Relaxed structures: MoMnGaC

In MoMnGaC, one C atom in 8 was replaced by B, N or Si. All runs used one cell of 32 atoms, in which the atoms and the lattice relaxed.

MoMnGaC (P63mc), spin-polarized, relaxed in r2SCAN:
{"group": "P6_3mc", "cell": {"a": 2.991, "c": 12.679}, "sites": [["C", "2a", 0, 0, 0.095], ["Ga", "2b", "1/3", "2/3", 0.3318], ["Mn", "2b", "1/3", "2/3", 0.6737], ["Mo", "2b", "1/3", "2/3", 0.9991]]}

MoMnGaC (P63mc), spin-polarized, relaxed in PBEsol:
{"group": "P6_3mc", "cell": {"a": 2.961, "c": 12.54}, "sites": [["C", "2a", 0, 0, 0.4017], ["Ga", "2b", "1/3", "2/3", 0.6702], ["Mn", "2b", "1/3", "2/3", 0.3282], ["Mo", "2b", "1/3", "2/3", 0.0003]]}

B substituting for C in MoMnGaC (P63mc), 1 in 8, spin-polarized, relaxed in r2SCAN:
{"group": "P3m1", "cell": {"a": 6.005, "c": 12.685}, "sites": [["B", "1a", 0, 0, 0.403], ["C", "1a", 0, 0, 0.905], ["C", "3d", 0.0001, 0.5001, 0.9052], ["C", "3d", 0.5, 0.0001, 0.4069], ["Ga", "1b", "1/3", "2/3", 0.1665], ["Ga", "1c", "2/3", "1/3", 0.6684], ["Ga", "3d", 0.1664, 0.3328, 0.6685], ["Ga", "3d", 0.3336, 0.1668, 0.1679], ["Mn", "1b", "1/3", "2/3", 0.8266], ["Mn", "1c", "2/3", "1/3", 0.3259], ["Mn", "3d", 0.1713, 0.3427, 0.3251], ["Mn", "3d", 0.3333, 0.1667, 0.8262], ["Mo", "1b", "1/3", "2/3", 0.5016], ["Mo", "1c", "2/3", "1/3", 0.0001], ["Mo", "3d", 0.1665, 0.333, 0.0003], ["Mo", "3d", 0.3364, 0.1682, 0.502]]}

B substituting for C in MoMnGaC (P63mc), 1 in 8, spin-polarized, relaxed in PBEsol:
{"group": "P3m1", "cell": {"a": 5.938, "c": 12.545}, "sites": [["B", "1a", 0, 0, 0.3994], ["C", "1a", 0, 0, 0.9013], ["C", "3d", 0.0001, 0.5, 0.9017], ["C", "3d", 0.5001, 0.0002, 0.4031], ["Ga", "1b", "1/3", "2/3", 0.1681], ["Ga", "1c", "2/3", "1/3", 0.6709], ["Ga", "3d", 0.1668, 0.3335, 0.6707], ["Ga", "3d", 0.3338, 0.1669, 0.17], ["Mn", "1b", "1/3", "2/3", 0.8288], ["Mn", "1c", "2/3", "1/3", 0.3285], ["Mn", "3d", 0.172, 0.3441, 0.3262], ["Mn", "3d", 0.3334, 0.1667, 0.8284], ["Mo", "1b", "1/3", "2/3", 0.501], ["Mo", "1c", "2/3", "1/3", 0.9997], ["Mo", "3d", 0.1664, 0.3328, 0.9999], ["Mo", "3d", 0.3361, 0.168, 0.5018]]}

N substituting for C in MoMnGaC (P63mc), 1 in 8, spin-polarized, relaxed in r2SCAN:
{"group": "P3m1", "cell": {"a": 5.962, "c": 12.869}, "sites": [["C", "1a", 0, 0, 0.9052], ["C", "3d", 0.0005, 0.5002, 0.9046], ["C", "3d", 0.0006, 0.5003, 0.4072], ["Ga", "1b", "1/3", "2/3", 0.1652], ["Ga", "1c", "2/3", "1/3", 0.6704], ["Ga", "3d", 0.1695, 0.3389, 0.6692], ["Ga", "3d", 0.3386, 0.1693, 0.1656], ["Mn", "1b", "1/3", "2/3", 0.8269], ["Mn", "1c", "2/3", "1/3", 0.3293], ["Mn", "3d", 0.166, 0.332, 0.3201], ["Mn", "3d", 0.3326, 0.1663, 0.8261], ["Mo", "1b", "1/3", "2/3", 0.4963], ["Mo", "1c", "2/3", "1/3", 0.9987], ["Mo", "3d", 0.1666, 0.3332, 0.9998], ["Mo", "3d", 0.3371, 0.1686, 0.5068], ["N", "1a", 0, 0, 0.4126]]}

N substituting for C in MoMnGaC (P63mc), 1 in 8, spin-polarized, relaxed in PBEsol:
{"group": "P3m1", "cell": {"a": 5.919, "c": 12.523}, "sites": [["C", "1a", 0, 0, 0.9017], ["C", "3d", 0.0001, 0.5, 0.4009], ["C", "3d", 0.5, 0, 0.9017], ["Ga", "1b", "1/3", "2/3", 0.1712], ["Ga", "1c", "2/3", "1/3", 0.6694], ["Ga", "3d", 0.1666, 0.3332, 0.6701], ["Ga", "3d", 0.3333, 0.1667, 0.1706], ["Mn", "1b", "1/3", "2/3", 0.8283], ["Mn", "1c", "2/3", "1/3", 0.3286], ["Mn", "3d", 0.1655, 0.331, 0.3295], ["Mn", "3d", 0.3335, 0.1667, 0.8283], ["Mo", "1b", "1/3", "2/3", 0.5005], ["Mo", "1c", "2/3", "1/3", 0.0007], ["Mo", "3d", 0.1667, 0.3334, 0.0006], ["Mo", "3d", 0.3324, 0.1662, 0.4995], ["N", "1a", 0, 0, 0.3997]]}

Si substituting for C in MoMnGaC (P63mc), 1 in 8, spin-polarized, relaxed in r2SCAN:
{"group": "P3m1", "cell": {"a": 6.13, "c": 12.545}, "sites": [["C", "1a", 0, 0, 0.9062], ["C", "3d", 0.003, 0.5015, 0.4109], ["C", "3d", 0.5001, 0.0001, 0.9075], ["Ga", "1b", "1/3", "2/3", 0.1607], ["Ga", "1c", "2/3", "1/3", 0.6682], ["Ga", "3d", 0.1634, 0.3268, 0.6695], ["Ga", "3d", 0.3314, 0.1657, 0.1692], ["Mn", "1b", "1/3", "2/3", 0.827], ["Mn", "1c", "2/3", "1/3", 0.325], ["Mn", "3d", 0.1936, 0.3872, 0.3245], ["Mn", "3d", 0.3347, 0.1673, 0.8275], ["Mo", "1b", "1/3", "2/3", 0.5082], ["Mo", "1c", "2/3", "1/3", 0], ["Mo", "3d", 0.1659, 0.3317, 0.9986], ["Mo", "3d", 0.3436, 0.1718, 0.5032], ["Si", "1a", 0, 0, 0.3754]]}

Si substituting for C in MoMnGaC (P63mc), 1 in 8, spin-polarized, relaxed in PBEsol:
{"group": "P3m1", "cell": {"a": 6.061, "c": 12.267}, "sites": [["C", "1a", 0, 0, 0.9015], ["C", "3d", 0.5002, 0.0005, 0.9035], ["C", "3d", 0.5022, 0.0045, 0.4073], ["Ga", "1b", "1/3", "2/3", 0.1626], ["Ga", "1c", "2/3", "1/3", 0.6692], ["Ga", "3d", 0.1641, 0.3281, 0.6729], ["Ga", "3d", 0.3307, 0.1653, 0.1744], ["Mn", "1b", "1/3", "2/3", 0.8305], ["Mn", "1c", "2/3", "1/3", 0.3296], ["Mn", "3d", 0.2003, 0.4006, 0.3272], ["Mn", "3d", 0.3349, 0.1674, 0.8311], ["Mo", "1b", "1/3", "2/3", 0.5087], ["Mo", "1c", "2/3", "1/3", 0.0021], ["Mo", "3d", 0.1658, 0.3315, 0.0002], ["Mo", "3d", 0.3323, 0.1661, 0.4999], ["Si", "1a", 0, 0, 0.35]]}
